Relaxed structures: C4H12CuN2O4

Hydrostatic pressure was applied to C4H12CuN2O4. The atoms and the lattice relaxed at each pressure.

C4H12CuN2O4 (P21/c), spin-polarized, relaxed in HSE06+D3 (VASP) (doubtful: two programs disagree under rVV10):
{"group": "P2_1/c", "cell": {"a": 5.366, "b": 10.191, "c": 7.253, "beta": 106.0}, "sites": [["C", "4e", 0.0309, 0.6936, 0.6357], ["C", "4e", 0.2024, 0.2183, 0.4207], ["Cu", "2d", 0.5, 0, 0.5], ["H", "4e", 0.0127, 0.0978, 0.9311], ["H", "4e", 0.0889, 0.6814, 0.7911], ["H", "4e", 0.196, 0.7361, 0.5975], ["H", "4e", 0.2002, 0.5343, 0.2045], ["H", "4e", 0.4288, 0.0683, 0.8167], ["H", "4e", 0.4852, 0.5911, 0.3273], ["N", "4e", 0.3953, 0.5166, 0.2395], ["O", "4e", 0.1651, 0.0958, 0.3859], ["O", "4e", 0.4221, 0.2352, 0.997]]}

C4H12CuN2O4 (P21/c), spin-polarized, relaxed in rVV10 (our DFT code) (doubtful: two programs disagree under rVV10):
{"group": "P2_1/c", "cell": {"a": 5.391, "b": 10.298, "c": 7.225, "beta": 106.22}, "sites": [["C", "4e", 0.0412, 0.6917, 0.6486], ["C", "4e", 0.1964, 0.2221, 0.4117], ["Cu", "2d", 0.5, 0, 0.5], ["H", "4e", 0.0022, 0.0941, 0.9122], ["H", "4e", 0.1054, 0.6839, 0.8066], ["H", "4e", 0.1997, 0.5379, 0.2039], ["H", "4e", 0.2035, 0.7328, 0.6043], ["H", "4e", 0.423, 0.0685, 0.8182], ["H", "4e", 0.4903, 0.5901, 0.3309], ["N", "4e", 0.3951, 0.5171, 0.2407], ["O", "4e", 0.1593, 0.0986, 0.3837], ["O", "4e", 0.4173, 0.2294, 0.984]]}

C4H12CuN2O4 (P21/c), spin-polarized, relaxed in r2SCAN+D3(BJ) (our DFT code) (doubtful: two programs disagree under rVV10):
{"group": "P2_1/c", "cell": {"a": 5.351, "b": 10.177, "c": 7.101, "beta": 105.4}, "sites": [["C", "4e", 0.0335, 0.6955, 0.6458], ["C", "4e", 0.1995, 0.2157, 0.4154], ["Cu", "2d", 0.5, 0, 0.5], ["H", "4e", 0.0035, 0.1029, 0.9331], ["H", "4e", 0.0731, 0.6748, 0.8018], ["H", "4e", 0.202, 0.5329, 0.2115], ["H", "4e", 0.2066, 0.7412, 0.6225], ["H", "4e", 0.4295, 0.0716, 0.8217], ["H", "4e", 0.4896, 0.5884, 0.3334], ["N", "4e", 0.3968, 0.5143, 0.2445], ["O", "4e", 0.162, 0.0927, 0.3814], ["O", "4e", 0.4184, 0.2379, 0.9944]]}

C4H12CuN2O4 (P21/c), at 0.5 GPa, spin-polarized, relaxed in HSE06+D3 (VASP) (doubtful: two programs disagree under rVV10):
{"group": "P2_1/c", "cell": {"a": 5.338, "b": 10.149, "c": 7.131, "beta": 105.82}, "sites": [["C", "4e", 0.0328, 0.6929, 0.6358], ["C", "4e", 0.2, 0.2177, 0.4195], ["Cu", "2d", 0.5, 0, 0.5], ["H", "4e", 0.0101, 0.0991, 0.9395], ["H", "4e", 0.084, 0.6752, 0.7925], ["H", "4e", 0.1993, 0.534, 0.2083], ["H", "4e", 0.2023, 0.7372, 0.6039], ["H", "4e", 0.4292, 0.0693, 0.8211], ["H", "4e", 0.4861, 0.591, 0.3316], ["N", "4e", 0.3952, 0.5161, 0.243], ["O", "4e", 0.1618, 0.095, 0.383], ["O", "4e", 0.4214, 0.2364, 0.997]]}

C4H12CuN2O4 (P21/c), at 0.5 GPa, spin-polarized, relaxed in rVV10 (our DFT code) (doubtful: two programs disagree under rVV10):
{"group": "P2_1/c", "cell": {"a": 5.36, "b": 10.275, "c": 7.085, "beta": 105.68}, "sites": [["C", "4e", 0.042, 0.6917, 0.6474], ["C", "4e", 0.1943, 0.2207, 0.4117], ["Cu", "2d", 0.5, 0, 0.5], ["H", "4e", 0.0015, 0.5977, 0.5722], ["H", "4e", 0.0922, 0.6742, 0.8063], ["H", "4e", 0.1981, 0.537, 0.2094], ["H", "4e", 0.2118, 0.7363, 0.6155], ["H", "4e", 0.423, 0.0699, 0.8233], ["H", "4e", 0.4901, 0.5896, 0.3358], ["N", "4e", 0.3942, 0.5161, 0.2451], ["O", "4e", 0.1565, 0.0973, 0.3803], ["O", "4e", 0.4163, 0.2318, 0.9865]]}

C4H12CuN2O4 (P21/c), at 0.5 GPa, spin-polarized, relaxed in r2SCAN+D3(BJ) (our DFT code) (doubtful: two programs disagree under rVV10):
{"group": "P2_1/c", "cell": {"a": 5.32, "b": 10.138, "c": 6.998, "beta": 105.18}, "sites": [["C", "4e", 0.0357, 0.6949, 0.6454], ["C", "4e", 0.1972, 0.2153, 0.4149], ["Cu", "2d", 0.5, 0, 0.5], ["H", "4e", 0.0001, 0.6042, 0.5596], ["H", "4e", 0.0696, 0.6697, 0.8016], ["H", "4e", 0.2011, 0.5329, 0.215], ["H", "4e", 0.2119, 0.7418, 0.6277], ["H", "4e", 0.4296, 0.0725, 0.8253], ["H", "4e", 0.4907, 0.5882, 0.3372], ["N", "4e", 0.3967, 0.5138, 0.2477], ["O", "4e", 0.1592, 0.0921, 0.379], ["O", "4e", 0.4175, 0.2389, 0.9954]]}

C4H12CuN2O4 (P21/c), at 1 GPa, spin-polarized, relaxed in HSE06+D3 (VASP):
{"group": "P2_1/c", "cell": {"a": 5.309, "b": 10.117, "c": 7.037, "beta": 105.62}, "sites": [["C", "4e", 0.0351, 0.6926, 0.6372], ["C", "4e", 0.1976, 0.2172, 0.4182], ["Cu", "2d", 0.5, 0, 0.5], ["H", "4e", 0.0063, 0.1004, 0.9444], ["H", "4e", 0.0796, 0.6707, 0.7945], ["H", "4e", 0.1986, 0.5338, 0.2115], ["H", "4e", 0.2083, 0.7381, 0.6112], ["H", "4e", 0.4294, 0.0703, 0.8245], ["H", "4e", 0.4872, 0.5907, 0.3351], ["N", "4e", 0.3953, 0.5155, 0.246], ["O", "4e", 0.159, 0.0942, 0.3808], ["O", "4e", 0.4203, 0.2374, 0.997]]}

C4H12CuN2O4 (P21/c), at 1 GPa, spin-polarized, relaxed in rVV10 (our DFT code):
{"group": "P2_1/c", "cell": {"a": 5.332, "b": 10.229, "c": 7.002, "beta": 105.32}, "sites": [["C", "4e", 0.0444, 0.6916, 0.6468], ["C", "4e", 0.1916, 0.2199, 0.4118], ["Cu", "2d", 0.5, 0, 0.5], ["H", "4e", 0.0049, 0.5986, 0.567], ["H", "4e", 0.0903, 0.6713, 0.8063], ["H", "4e", 0.1973, 0.5365, 0.213], ["H", "4e", 0.2167, 0.7372, 0.6182], ["H", "4e", 0.4232, 0.0712, 0.8263], ["H", "4e", 0.4909, 0.5891, 0.3386], ["N", "4e", 0.394, 0.5154, 0.2479], ["O", "4e", 0.1538, 0.0962, 0.3778], ["O", "4e", 0.4144, 0.2333, 0.9892]]}

C4H12CuN2O4 (P21/c), at 1 GPa, spin-polarized, relaxed in r2SCAN+D3(BJ) (our DFT code):
{"group": "P2_1/c", "cell": {"a": 5.29, "b": 10.095, "c": 6.922, "beta": 104.93}, "sites": [["C", "4e", 0.0388, 0.6947, 0.6451], ["C", "4e", 0.1945, 0.2148, 0.4147], ["Cu", "2d", 0.5, 0, 0.5], ["H", "4e", 0.0045, 0.6049, 0.5552], ["H", "4e", 0.0691, 0.6667, 0.8017], ["H", "4e", 0.2002, 0.5327, 0.2181], ["H", "4e", 0.2171, 0.7425, 0.6308], ["H", "4e", 0.4296, 0.0737, 0.8279], ["H", "4e", 0.4919, 0.5878, 0.34], ["N", "4e", 0.3966, 0.5132, 0.2501], ["O", "4e", 0.1566, 0.0914, 0.3769], ["O", "4e", 0.4157, 0.2397, 0.9972]]}

C4H12CuN2O4 (P21/c), at 2 GPa, spin-polarized, relaxed in HSE06+D3 (VASP):
{"group": "P2_1/c", "cell": {"a": 5.261, "b": 10.032, "c": 6.909, "beta": 105.13}, "sites": [["C", "4e", 0.039, 0.6919, 0.6358], ["C", "4e", 0.1937, 0.2165, 0.4183], ["Cu", "2d", 0.5, 0, 0.5], ["H", "4e", 0.0019, 0.1005, 0.9509], ["H", "4e", 0.08, 0.667, 0.7945], ["H", "4e", 0.1964, 0.5336, 0.2159], ["H", "4e", 0.2151, 0.7384, 0.6124], ["H", "4e", 0.4288, 0.0719, 0.8288], ["H", "4e", 0.4878, 0.5907, 0.3392], ["N", "4e", 0.3943, 0.5148, 0.2497], ["O", "4e", 0.1549, 0.093, 0.3774], ["O", "4e", 0.418, 0.2389, 0.9999]]}

C4H12CuN2O4 (P21/c), at 2 GPa, spin-polarized, relaxed in rVV10 (our DFT code):
{"group": "P2_1/c", "cell": {"a": 5.281, "b": 10.145, "c": 6.867, "beta": 104.58}, "sites": [["C", "4e", 0.0484, 0.6915, 0.644], ["C", "4e", 0.1871, 0.2184, 0.4132], ["Cu", "2d", 0.5, 0, 0.5], ["H", "4e", 0.0117, 0.6009, 0.5544], ["H", "4e", 0.085, 0.6647, 0.8036], ["H", "4e", 0.1957, 0.5355, 0.2192], ["H", "4e", 0.2258, 0.7392, 0.6234], ["H", "4e", 0.4236, 0.0734, 0.8313], ["H", "4e", 0.4922, 0.5886, 0.3432], ["N", "4e", 0.3935, 0.5141, 0.2526], ["O", "4e", 0.1495, 0.0944, 0.3743], ["O", "4e", 0.411, 0.2358, 0.9949]]}

C4H12CuN2O4 (P21/c), at 2 GPa, spin-polarized, relaxed in r2SCAN+D3(BJ) (our DFT code):
{"group": "P2_1/c", "cell": {"a": 5.239, "b": 10.016, "c": 6.802, "beta": 104.45}, "sites": [["C", "4e", 0.0436, 0.6941, 0.6445], ["C", "4e", 0.1904, 0.2144, 0.4147], ["Cu", "2d", 0.5, 0, 0.5], ["H", "4e", 0.0105, 0.605, 0.5502], ["H", "4e", 0.0709, 0.6637, 0.8023], ["H", "4e", 0.1975, 0.5323, 0.2225], ["H", "4e", 0.2242, 0.7429, 0.6325], ["H", "4e", 0.4286, 0.0755, 0.8317], ["H", "4e", 0.4925, 0.5874, 0.3438], ["N", "4e", 0.3952, 0.5123, 0.2536], ["O", "4e", 0.1532, 0.0904, 0.3729], ["O", "4e", 0.4128, 0.2409, 0.0011]]}
